Relaxed structures: MgTe

A uniaxial stress strained MgTe along [001]. Positive strain is tensile. The atoms and the rest of the lattice relaxed, so that the only stress is the imposed one.

MgTe (F-43m), relaxed in LAK (VASP):
{"group": "F-43m", "cell": {"a": 6.519}, "sites": [["Mg", "4a", 0, 0, 0], ["Te", "4c", 0.25, 0.25, 0.25]]}

MgTe (F-43m), -1% uniaxial strain along [001], relaxed in r2SCAN (our DFT code):
{"group": "I-4m2", "cell": {"a": 4.59, "c": 6.401}, "sites": [["Mg", "2a", 0, 0, 0], ["Te", "2d", 0, 0.5, 0.75]]}

MgTe (F-43m), -1% uniaxial strain along [001], relaxed in PBEsol (VASP):
{"group": "I-4m2", "cell": {"a": 4.573, "c": 6.376}, "sites": [["Mg", "2a", 0, 0, 0], ["Te", "2d", 0, 0.5, 0.75]]}

MgTe (F-43m), -1% uniaxial strain along [001], relaxed in PBEsol+D3(BJ)-ATM (our DFT code):
{"group": "I-4m2", "cell": {"a": 4.521, "c": 6.303}, "sites": [["Mg", "2a", 0, 0, 0], ["Te", "2d", 0, 0.5, 0.75]]}

MgTe (F-43m), -1% uniaxial strain along [001], relaxed in LAK (VASP):
{"group": "I-4m2", "cell": {"a": 4.627, "c": 6.454}, "sites": [["Mg", "2a", 0, 0, 0], ["Te", "2d", 0, 0.5, 0.75]]}

MgTe (F-43m), -1% uniaxial strain along [001], relaxed in LDA (CP2K):
{"group": "I-4m2", "cell": {"a": 4.558, "c": 6.355}, "sites": [["Mg", "2a", 0, 0, 0], ["Te", "2d", 0, 0.5, 0.75]]}

MgTe (F-43m), +1% uniaxial strain along [001], relaxed in r2SCAN (our DFT code):
{"group": "I-4m2", "cell": {"a": 4.554, "c": 6.53}, "sites": [["Mg", "2a", 0, 0, 0], ["Te", "2d", 0, 0.5, 0.75]]}

MgTe (F-43m), +1% uniaxial strain along [001], relaxed in PBEsol (VASP):
{"group": "I-4m2", "cell": {"a": 4.536, "c": 6.505}, "sites": [["Mg", "2a", 0, 0, 0], ["Te", "2d", 0, 0.5, 0.75]]}

MgTe (F-43m), +1% uniaxial strain along [001], relaxed in PBEsol+D3(BJ)-ATM (our DFT code):
{"group": "I-4m2", "cell": {"a": 4.482, "c": 6.43}, "sites": [["Mg", "2a", 0, 0, 0], ["Te", "2d", 0, 0.5, 0.75]]}

MgTe (F-43m), +1% uniaxial strain along [001], relaxed in LAK (VASP):
{"group": "I-4m2", "cell": {"a": 4.592, "c": 6.584}, "sites": [["Mg", "2a", 0, 0, 0], ["Te", "2d", 0, 0.5, 0.75]]}

MgTe (F-43m), +1% uniaxial strain along [001], relaxed in LDA (CP2K):
{"group": "I-4m2", "cell": {"a": 4.522, "c": 6.484}, "sites": [["Mg", "2a", 0, 0, 0], ["Te", "2d", 0, 0.5, 0.75]]}

MgTe (F-43m), +2% uniaxial strain along [001], relaxed in r2SCAN (our DFT code):
{"group": "I-4m2", "cell": {"a": 4.536, "c": 6.595}, "sites": [["Mg", "2a", 0, 0, 0], ["Te", "2d", 0, 0.5, 0.75]]}

MgTe (F-43m), +2% uniaxial strain along [001], relaxed in PBEsol (VASP):
{"group": "I-4m2", "cell": {"a": 4.517, "c": 6.569}, "sites": [["Mg", "2a", 0, 0, 0], ["Te", "2d", 0, 0.5, 0.75]]}

MgTe (F-43m), +2% uniaxial strain along [001], relaxed in PBEsol+D3(BJ)-ATM (our DFT code):
{"group": "I-4m2", "cell": {"a": 4.464, "c": 6.494}, "sites": [["Mg", "2a", 0, 0, 0], ["Te", "2d", 0, 0.5, 0.75]]}

MgTe (F-43m), +2% uniaxial strain along [001], relaxed in LAK (VASP):
{"group": "I-4m2", "cell": {"a": 4.575, "c": 6.65}, "sites": [["Mg", "2a", 0, 0, 0], ["Te", "2d", 0, 0.5, 0.75]]}

MgTe (F-43m), +2% uniaxial strain along [001], relaxed in LDA (CP2K):
{"group": "I-4m2", "cell": {"a": 4.504, "c": 6.548}, "sites": [["Mg", "2a", 0, 0, 0], ["Te", "2d", 0, 0.5, 0.75]]}

MgTe (F-43m), +2% uniaxial strain along [001], other dimensions held, relaxed in r2SCAN (our DFT code):
{"group": "I-4m2", "cell": {"a": 4.572, "c": 6.595}, "sites": [["Mg", "2a", 0, 0, 0], ["Te", "2d", 0, 0.5, 0.75]]}

MgTe (F-43m), +2% uniaxial strain along [001], other dimensions held, relaxed in PBEsol (VASP):
{"group": "I-4m2", "cell": {"a": 4.554, "c": 6.569}, "sites": [["Mg", "2a", 0, 0, 0], ["Te", "2d", 0, 0.5, 0.75]]}

MgTe (F-43m), +2% uniaxial strain along [001], other dimensions held, relaxed in PBEsol+D3(BJ)-ATM (our DFT code):
{"group": "I-4m2", "cell": {"a": 4.502, "c": 6.494}, "sites": [["Mg", "2a", 0, 0, 0], ["Te", "2d", 0, 0.5, 0.75]]}

MgTe (F-43m), +2% uniaxial strain along [001], other dimensions held, relaxed in LAK (VASP):
{"group": "I-4m2", "cell": {"a": 4.61, "c": 6.65}, "sites": [["Mg", "2a", 0, 0, 0], ["Te", "2d", 0, 0.5, 0.75]]}

MgTe (F-43m), +2% uniaxial strain along [001], other dimensions held, relaxed in LDA (CP2K):
{"group": "I-4m2", "cell": {"a": 4.539, "c": 6.548}, "sites": [["Mg", "2a", 0, 0, 0], ["Te", "2d", 0, 0.5, 0.75]]}
